Gd2Ni8GaGe (Immm)

Gd2Ni8GaGe was derived from GdNi4Si (Cmmm) by replacing 50% of the Si by Ge in an ordered pattern, then replacing Si by Ga.

How was it computed?
The DFT code relaxed the cell in PBEsol, with the DFT code's soft PAW datasets, plane waves to 420 eV, Gaussian smearing of 0.1 eV. That geometry also served for the hybrid HSE06. A copy was also relaxed with the machine-learned potential PET-OMat-S.

Computing times, on virtual CPUs of a shared AMD EPYC server
Method | k-points | One run
PBEsol | 7×7×7 | 1.7 min on 2 CPUs
r2SCAN | 7×7×7 | 97 s on 2 CPUs
HSE06 | 7×7×7 | 3.3 min on 16 CPUs
PET-OMat-S | n/a | under 1 s on 1 CPU
One run is the wall time to compute the 12-atom cell from scratch, at fixed geometry with those k-points, plus any analysis of its bands, orbitals and charges, which differs between methods.

PBEsol: Without U the 4f levels lie too near the Fermi level. HSE06: An open 4f shell can settle in one of several states, which need not be the lowest. HSE06 tends to make a metal's bands too wide and its moments too large, so a GGA is often nearer to measurement. Bulk Gd2Ni8GaGe was computed with parallel spins. At its relaxed geometry under PBEsol, the lower of two antiparallel starts ends within 15 meV per magnetic atom, so the true order is left open.

Where are the atoms?
data_Gd2Ni8GaGe
_symmetry_space_group_name_H-M 'Immm'
_symmetry_Int_Tables_number 71
_cell_length_a 4.97
_cell_length_b 7.932
_cell_length_c 8.309
_cell_angle_alpha 90
_cell_angle_beta 90
_cell_angle_gamma 90
loop_
_atom_site_label
_atom_site_fract_x
_atom_site_fract_y
_atom_site_fract_z
Ge1 0 0 0.5
Ga1 0.5 0 0
Ni1 0.2519 0 0.2525
Ni2 0 0.2502 0.3318
Gd1 0 0.25 0

What does the calculation predict?
Property | PBEsol | HSE06 | PET-OMat-S
Formation energy (eV/atom) | −0.514 | n/a | −0.464
Spin moment per atom (μB) | 1.18 | 1.08 | n/a
Volume per atom (Å³) | 13.65 | n/a | 14.22
Bulk modulus (GPa) | n/a | n/a | 134

It has no band gap in PBEsol, and the states at the Fermi level are mainly Ni d. It has none in HSE06 either.

What is known of its stability?
At 0 K, PET-OMat-S finds no imaginary vibration in a supercell of 24 atoms.